Relaxed structures: LaY3Co2In2

Biaxial strain was applied to LaY3Co2In2 in the (001) plane. Positive strain is tensile. Indices refer to the conventional cell of the ordered crystal (Cm). The atoms and the rest of the lattice relaxed, so that the only stress is the imposed one.

LaY3Co2In2 (Cm), -1% biaxial strain in the (001) plane, relaxed in r2SCAN (VASP):
{"group": "Cm", "cell": {"a": 14.838, "b": 3.687, "c": 7.111, "beta": 92.35}, "sites": [["Co", "2a", 0.1872, 0.5, 0.761], ["Co", "2a", 0.3157, 0, 0.2545], ["In", "2a", 0.0074, 0.5, 0.7685], ["In", "2a", 0.4977, 0, 0.2259], ["La", "2a", 0.3486, 0.5, 0.4823], ["Y", "2a", 0.1363, 0, 0.5119], ["Y", "2a", 0.1505, 0, 0.0164], ["Y", "2a", 0.3566, 0.5, 0.9794]]}

LaY3Co2In2 (Cm), -1% biaxial strain in the (001) plane, relaxed in PBEsol (GPAW):
{"group": "Cm", "cell": {"a": 14.514, "b": 3.645, "c": 7.039, "beta": 90.5}, "sites": [["Co", "2a", 0.193, 0.5, 0.754], ["Co", "2a", 0.3097, 0, 0.2559], ["In", "2a", 0.0081, 0.5, 0.7635], ["In", "2a", 0.4964, 0, 0.2318], ["La", "2a", 0.3488, 0.5, 0.4969], ["Y", "2a", 0.137, 0, 0.5006], ["Y", "2a", 0.15, 0, 0.0092], ["Y", "2a", 0.3569, 0.5, 0.9881]]}

LaY3Co2In2 (Cm), +1% biaxial strain in the (001) plane, relaxed in r2SCAN (VASP):
{"group": "Cm", "cell": {"a": 15.138, "b": 3.762, "c": 7.025, "beta": 92.69}, "sites": [["Co", "2a", 0.1821, 0.5, 0.7482], ["Co", "2a", 0.3152, 0, 0.2373], ["In", "2a", 0.0024, 0.5, 0.7713], ["In", "2a", 0.4924, 0, 0.2331], ["La", "2a", 0.1522, 0, 0.5204], ["Y", "2a", 0.144, 0, 0.0217], ["Y", "2a", 0.3491, 0.5, 0.9828], ["Y", "2a", 0.3626, 0.5, 0.4852]]}

LaY3Co2In2 (Cm), +1% biaxial strain in the (001) plane, relaxed in PBEsol (GPAW):
{"group": "Cm", "cell": {"a": 14.808, "b": 3.719, "c": 6.928, "beta": 91.01}, "sites": [["Co", "2a", 0.1875, 0.5, 0.746], ["Co", "2a", 0.3104, 0, 0.2435], ["In", "2a", 0.0037, 0.5, 0.7663], ["In", "2a", 0.4918, 0, 0.238], ["La", "2a", 0.1518, 0, 0.5066], ["Y", "2a", 0.1437, 0, 0.0143], ["Y", "2a", 0.3496, 0.5, 0.9893], ["Y", "2a", 0.3616, 0.5, 0.496]]}

LaY3Co2In2 (Cm), +2% biaxial strain in the (001) plane, relaxed in r2SCAN (VASP):
{"group": "Cm", "cell": {"a": 15.289, "b": 3.799, "c": 6.977, "beta": 92.85}, "sites": [["Co", "2a", 0.1813, 0.5, 0.7496], ["Co", "2a", 0.316, 0, 0.2369], ["In", "2a", 0.0026, 0.5, 0.7681], ["In", "2a", 0.4922, 0, 0.2353], ["La", "2a", 0.1529, 0, 0.5208], ["Y", "2a", 0.1442, 0, 0.0218], ["Y", "2a", 0.3488, 0.5, 0.9828], ["Y", "2a", 0.3621, 0.5, 0.4847]]}

LaY3Co2In2 (Cm), +2% biaxial strain in the (001) plane, relaxed in PBEsol (GPAW):
{"group": "Cm", "cell": {"a": 14.954, "b": 3.755, "c": 6.875, "beta": 91.32}, "sites": [["Co", "2a", 0.1883, 0.5, 0.7575], ["Co", "2a", 0.3137, 0, 0.2528], ["In", "2a", 0.0083, 0.5, 0.7602], ["In", "2a", 0.4962, 0, 0.2361], ["La", "2a", 0.3479, 0.5, 0.4921], ["Y", "2a", 0.1391, 0, 0.5053], ["Y", "2a", 0.1506, 0, 0.0111], ["Y", "2a", 0.3561, 0.5, 0.9849]]}

LaY3Co2In2 (Cm), +2% biaxial strain in the (001) plane, other dimensions held, relaxed in r2SCAN (VASP):
{"group": "Cm", "cell": {"a": 15.288, "b": 3.799, "c": 7.069, "beta": 92.59}, "sites": [["Co", "2a", 0.181, 0.5, 0.7498], ["Co", "2a", 0.3162, 0, 0.2368], ["In", "2a", 0.0025, 0.5, 0.7717], ["In", "2a", 0.492, 0, 0.2319], ["La", "2a", 0.1525, 0, 0.5226], ["Y", "2a", 0.1443, 0, 0.0211], ["Y", "2a", 0.3487, 0.5, 0.9832], ["Y", "2a", 0.3627, 0.5, 0.4829]]}

LaY3Co2In2 (Cm), +2% biaxial strain in the (001) plane, other dimensions held, relaxed in PBEsol (GPAW):
{"group": "Cm", "cell": {"a": 14.954, "b": 3.755, "c": 6.983, "beta": 90.78}, "sites": [["Co", "2a", 0.1884, 0.5, 0.7568], ["Co", "2a", 0.3136, 0, 0.2531], ["In", "2a", 0.0086, 0.5, 0.7639], ["In", "2a", 0.496, 0, 0.2323], ["La", "2a", 0.3483, 0.5, 0.4913], ["Y", "2a", 0.1386, 0, 0.5062], ["Y", "2a", 0.1508, 0, 0.01], ["Y", "2a", 0.3557, 0.5, 0.9865]]}
